Relaxed structures from a DFT study of As on O's site in ZrO2 (Pca21)

They can include metastable forms and reference structures, such as a clean host or a free molecule. Learned potentials proposed many of the starting structures, and made any amorphous part.

A periodic cell (AsO63Zr32, net moment 1 μB), relaxed in DD-RSH-CAM:
96
Lattice="10.5722 0 0 5.2861 -10.1442 0 5.2861 0 -10.1948" pbc="T T T"
Zr 13.348 -6.304 -10.163
Zr 18.632 -6.262 -10.18
Zr 15.988 -3.91 -10.193
O 19.942 -10.001 -9.014
O 6.789 -0.237 -8.984
O 14.731 -10.032 -8.921
O 11.984 -5.212 -8.887
O 17.244 -5.232 -8.923
O 14.631 -4.937 -8.898
O 9.266 -4.748 -8.948
O 12.046 -0.163 -8.93
O 16.551 -7.946 -8.393
O 13.875 -7.353 -8.389
O 11.292 -2.885 -8.396
O 5.973 -2.845 -8.402
O 13.943 -2.207 -8.418
O 8.544 -7.16 -8.342
O 8.645 -2.168 -8.334
As 10.965 -8.089 -8.044
Zr 18.324 -8.922 -7.654
Zr 7.665 -3.817 -7.651
Zr 5.154 -1.126 -7.668
Zr 13.252 -9.147 -7.62
Zr 15.679 -6.266 -7.622
Zr 13.086 -3.853 -7.622
Zr 10.474 -1.23 -7.616
Zr 10.289 -5.805 -7.534
O 9.154 -9.966 -6.406
O 6.43 -5.223 -6.37
O 14.381 -4.926 -6.356
O 6.609 -0.295 -6.362
O 11.812 -0.138 -6.399
O 14.516 -10.028 -6.329
O 11.754 -5.134 -6.31
O 9.03 -4.784 -6.294
O 12.497 -2.801 -5.862
O 4.572 -2.211 -5.889
O 7.23 -7.931 -5.841
O 15.164 -7.292 -5.846
O 7.193 -2.88 -5.818
O 9.887 -2.204 -5.804
O 12.624 -8.017 -5.714
O 9.857 -7.107 -5.623
Zr 10.797 -8.881 -5.191
Zr 16.052 -8.962 -5.084
Zr 13.392 -6.279 -5.055
Zr 5.442 -3.864 -5.078
Zr 8.096 -1.218 -5.077
Zr 13.421 -1.167 -5.115
Zr 8.079 -6.265 -5.046
Zr 10.751 -3.829 -4.987
O 9.405 -9.95 -3.859
O 12.044 -0.162 -3.869
O 14.671 -9.99 -3.831
O 6.734 -5.228 -3.795
O 12.056 -5.223 -3.79
O 9.389 -4.886 -3.76
O 14.685 -4.918 -3.807
O 6.737 -0.161 -3.827
O 6.015 -7.958 -3.29
O 11.299 -7.925 -3.294
O 13.957 -7.284 -3.292
O 11.34 -2.857 -3.265
O 6.028 -2.848 -3.297
O 3.393 -2.215 -3.321
O 8.671 -2.249 -3.305
O 8.614 -7.255 -3.224
Zr 7.803 -8.979 -2.576
Zr 13.033 -8.947 -2.581
Zr 5.139 -1.163 -2.584
Zr 10.395 -1.208 -2.578
Zr 5.126 -6.282 -2.535
Zr 10.399 -6.281 -2.531
Zr 7.772 -3.905 -2.526
Zr 13.091 -3.887 -2.519
O 1.243 -0.251 -1.364
O 9.139 -9.987 -1.282
O 14.398 -10.02 -1.337
O 6.475 -5.261 -1.252
O 11.751 -5.245 -1.266
O 3.846 -4.938 -1.268
O 6.485 -0.169 -1.285
O 9.102 -4.929 -1.231
O 7.178 -7.966 -0.77
O 12.48 -7.934 -0.75
O 4.515 -7.327 -0.798
O 4.575 -2.232 -0.782
O 9.851 -2.228 -0.778
O 9.83 -7.299 -0.728
O 1.937 -2.907 -0.716
O 7.203 -2.875 -0.748
Zr 5.425 -9.047 -0.24
Zr 10.75 -8.963 -0.007
Zr 5.462 -3.874 -0.03
Zr 2.831 -1.234 -0.014
Zr 8.093 -1.198 -0.007

A periodic cell (AsO63Zr32, charge -1), relaxed in DD-RSH-CAM:
96
Lattice="10.5722 0 0 5.2861 -10.1442 0 5.2861 0 -10.1948" pbc="T T T"
Zr 16.044 -8.955 -10.191
Zr 13.348 -6.302 -10.166
Zr 18.62 -6.248 -10.177
Zr 15.98 -3.889 -10.186
O 19.9 -10.102 -9.071
O 6.807 -0.23 -8.983
O 14.733 -10.023 -8.929
O 11.987 -5.219 -8.895
O 17.232 -5.194 -8.936
O 14.635 -4.928 -8.906
O 9.284 -4.756 -8.949
O 12.05 -0.151 -8.926
O 16.562 -7.951 -8.389
O 13.941 -7.324 -8.402
O 11.301 -2.869 -8.41
O 5.988 -2.822 -8.401
O 13.944 -2.244 -8.426
O 8.444 -7.071 -8.345
O 8.658 -2.175 -8.348
As 10.916 -8.205 -7.946
Zr 18.394 -8.901 -7.661
Zr 7.685 -3.817 -7.655
Zr 5.161 -1.09 -7.668
Zr 13.261 -9.067 -7.623
Zr 15.7 -6.26 -7.638
Zr 10.306 -5.884 -7.552
Zr 13.086 -3.863 -7.634
Zr 10.48 -1.21 -7.628
O 9.12 -10.022 -6.387
O 6.45 -5.228 -6.372
O 14.395 -4.929 -6.364
O 11.816 -0.141 -6.4
O 14.522 -10.023 -6.335
O 11.761 -5.163 -6.317
O 9.057 -4.801 -6.311
O 6.62 -0.322 -6.339
O 15.176 -7.294 -5.856
O 12.496 -2.824 -5.864
O 4.576 -2.224 -5.878
O 7.257 -7.937 -5.841
O 7.214 -2.897 -5.813
O 9.889 -2.209 -5.819
O 12.65 -8.033 -5.649
O 9.872 -7.095 -5.564
Zr 10.798 -8.896 -5.193
Zr 16.06 -8.969 -5.103
Zr 13.4 -6.273 -5.055
Zr 5.448 -3.865 -5.088
Zr 8.102 -1.208 -5.091
Zr 13.406 -1.186 -5.112
Zr 8.086 -6.258 -5.047
Zr 10.746 -3.846 -5.016
O 9.398 -9.95 -3.858
O 12.038 -0.161 -3.864
O 14.671 -9.982 -3.842
O 6.733 -5.229 -3.796
O 12.051 -5.227 -3.796
O 9.383 -4.876 -3.764
O 14.685 -4.918 -3.815
O 6.733 -0.166 -3.82
O 6.01 -7.95 -3.299
O 11.289 -7.933 -3.269
O 13.954 -7.27 -3.27
O 11.332 -2.852 -3.287
O 6.018 -2.848 -3.298
O 3.386 -2.215 -3.31
O 8.66 -2.238 -3.305
O 8.6 -7.247 -3.205
Zr 7.789 -8.975 -2.566
Zr 13.03 -8.944 -2.586
Zr 5.133 -1.159 -2.585
Zr 10.392 -1.2 -2.582
Zr 5.124 -6.279 -2.53
Zr 10.391 -6.28 -2.536
Zr 7.768 -3.898 -2.531
Zr 13.076 -3.884 -2.522
O 14.391 -10.011 -1.351
O 1.226 -0.237 -1.353
O 9.132 -9.984 -1.286
O 6.467 -5.264 -1.255
O 11.736 -5.231 -1.271
O 3.839 -4.923 -1.276
O 6.481 -0.17 -1.28
O 9.091 -4.932 -1.236
O 7.176 -7.964 -0.762
O 4.524 -7.311 -0.767
O 7.199 -2.895 -0.757
O 4.579 -2.225 -0.78
O 9.84 -2.231 -0.801
O 12.486 -7.934 -0.748
O 9.836 -7.294 -0.728
O 1.932 -2.892 -0.729
Zr 5.405 -9.039 -0.183
Zr 5.454 -3.875 -0.027
Zr 2.828 -1.219 -0.01
Zr 8.074 -1.2 -0.016
